Y8FeSb3Te3Se (R-3m)

This crystal was built from Y8GaSb3Te4 (R-3m) by replacing Ga by Fe, then replacing 25% of the Te by Se in an ordered pattern.

r2SCAN: meta-GGA DFT (VASP), gave the structure
PBEsol: plane-wave DFT (VASP), relaxed for itself
SevenNet-l3i5: machine-learned potential, relaxed for itself

Computing times, on virtual CPUs of a shared Intel Xeon server
Method | k-points | One run
r2SCAN (VASP) | 5×5×5 | not given
PBEsol (VASP) | 5×5×5 | not given
SevenNet-l3i5 | n/a | under 1 s on 1 CPU
PBEsol+DMFT (w2dynamics) | 6×6×6 | 13 min on 16 CPUs
One run is the wall time to compute the 16-atom cell from scratch, at fixed geometry with those k-points, plus any analysis of its bands, orbitals and charges, which differs between methods. DMFT's k-points and times are for primitive cells, which can have fewer atoms, and one run covers its bands and all the iterations of its loop.

The properties listed below are for a state with no moment on Fe. The density of states is a broadened average over interpolated bands, and can be 20% or more from the value at the Fermi level itself.

The crystal is trigonal (R-3m). Its primitive cell in extended XYZ format, in Å:
16
Lattice="4.2921 2.478 7.1711 -4.2921 2.478 7.1711 0 -4.9561 7.1711" pbc="T T T"
Fe 0 0 0
Y 0 0 5.468
Y 0 0 16.046
Y -2.327 1.343 8.772
Y 2.327 -1.343 12.742
Y 0 -2.687 8.772
Y 0 2.687 12.742
Y 2.327 1.343 8.772
Y -2.327 -1.343 12.742
Sb 0 2.478 7.171
Sb -2.146 -1.239 7.171
Sb 2.146 -1.239 7.171
Se 0 0 10.757
Te 0 -2.478 3.586
Te 2.146 1.239 3.586
Te -2.146 1.239 3.586

Property | r2SCAN | PBEsol | SevenNet-l3i5
Formation energy (eV/atom) | −1.238 | −1.095 | −1.116
Volume per atom (Å³) | 28.60 | 27.31 | 29.31
Density of states within 0.4 eV of E_F (states/eV per atom) | 0.53 | 0.56 | n/a

It has no band gap in r2SCAN. Dynamical mean-field theory (PBEsol+DMFT in w2dynamics; U = 6.6 eV and J = 0.82 eV on Fe d; a static U of 2 eV on Sb p and 3 eV on Se p and 2 eV on Te p) describes the paramagnet at 600 K. Such results depend on U and J, and some true Mott insulators stay metals. The paramagnet is a Fermi liquid. It has a mass enhancement of 1.1 and no large unscreened d moment.

At 0 K, SevenNet-l3i5 finds it unstable, with imaginary vibration at the zone centre (down to 48i cm⁻¹). Its r2SCAN energy of mixing from Y8FeSb3Te4 and Y8FeSb3Se4 in the R-3m structure is +43 meV/atom.